Computed properties of TaNbCu3In3 (P4mm)

This crystal was built from TaNbCu3Al3 (P4mm; itself made from TaNbAl6 by substitution) by replacing Al by In.

How was it computed?
The geometry is from r2SCAN (our DFT code, 500 eV cutoff) under symmetry constraints. Values from the hybrid HSE06 (our DFT code), PBEsol (our DFT code) and the machine-learned potential PET-OMAD-S follow a separate relaxation.

Computing times, on virtual CPUs of a shared Intel Xeon server
Method | k-points | One run
r2SCAN (our DFT code) | 9×9×5 | 2.5 min on 1 CPU
PBEsol (our DFT code) | 9×9×5 | 96 s on 1 CPU
r2SCAN+SOC (our DFT code) | 9×9×5 | 7.3 min on 8 CPUs
MS-PBEl (VASP) | 9×9×5 | not given
HSE06 (our DFT code) | 7×7×4 | 5.1 min on 4 CPUs
PET-OMAD-S | n/a | under 1 s on 1 CPU
One run is the wall time to compute the 8-atom cell from scratch, at fixed geometry with those k-points, plus any analysis of its bands, orbitals and charges, which differs between methods.

A machine-learned potential finds that this structure, once disturbed, distorts and gains at least 13 meV per atom. HSE06 tends to make a metal's bands too wide and its moments too large, so a GGA is often nearer to measurement. The density of states is a broadened average over interpolated bands, and can be 20% or more from the value at the Fermi level itself.

Where are the atoms?
The crystal is tetragonal (P4mm). Its primitive cell in POSCAR format:
TaNbCu3In3
1.0
-4.0999 0 0
0 -4.0999 0
0 0 8.1437
In Cu Nb Ta
3 3 1 1
Direct
0 0 0.5503
0 0.5 0.236
0.5 0 0.236
0.5 0.5 0.9355
0.5 0 0.7638
0 0.5 0.7638
0 0 0.9708
0.5 0.5 0.5439

What does the calculation predict?
Property | r2SCAN | HSE06 | PBEsol | PET-OMAD-S
Formation energy (eV/atom) | 0.181 | 0.205 | 0.187 | 0.165
Volume per atom (Å³) | 17.11 | 17.20 | 16.79 | 16.79
Bulk modulus (GPa) | n/a | n/a | 125 | 122
Density of states at E_F (states/eV per atom) | 0.48 | 0.37 | 0.51 | n/a
Shear modulus (GPa) | n/a | n/a | 50 | 54
Debye temperature from elasticity (K) | n/a | n/a | 290 | 301

It has no band gap in r2SCAN, and the states at the Fermi level are mainly Nb d and Ta d. It has none in HSE06 either.

What is known of its stability?
At 0 K, r2SCAN finds no imaginary vibration at the zone centre. In r2SCAN it is unstable against its elements.